Relaxed structures: Y2O3

One point defect at a time was put into Y2O3: O vacancy; Y vacancy. The perfect cell has 30 atoms. Its lattice was held, and the atoms relaxed.

A neutral O vacancy in Y2O3 (P6/mmm), 30-atom cell, spin-polarized, relaxed in PBEsol (VASP):
{"group": "C2/m", "cell": {"a": 13.452, "b": 10.2, "c": 8.441, "beta": 109.8}, "sites": [["O", "2d", 0, 0.5, 0.5], ["O", "4e", 0.25, 0.25, 0], ["O", "4f", 0.25, 0.25, 0.5], ["O", "4i", 0.1639, 0, 0.8341], ["O", "4i", 0.1652, 0.5, 0.33], ["O", "8j", 0.083, 0.2442, 0.1659], ["O", "8j", 0.0842, 0.2518, 0.6673], ["Y", "8j", 0.0835, 0.3338, 0.4174], ["Y", "8j", 0.0854, 0.1732, 0.9138], ["Y", "8j", 0.2498, 0.3336, 0.2516]]}

A neutral Y vacancy in Y2O3 (P6/mmm), 30-atom cell, spin-polarized, relaxed in PBEsol (VASP):
{"group": "R32", "cell": {"a": 10.2, "c": 18.142}, "sites": [["O", "18f", 0.0003, 0.1679, 0.7497], ["O", "18f", 0.0008, 0.1773, 0.5887], ["O", "18f", 0.0014, 0.1647, 0.0848], ["Y", "3a", 0, 0, 0], ["Y", "6c", 0, 0, 0.1716], ["Y", "6c", 0, 0, 0.348], ["Y", "9d", 0, 0.328, 0], ["Y", "9e", 0, 0.3203, 0.5]]}
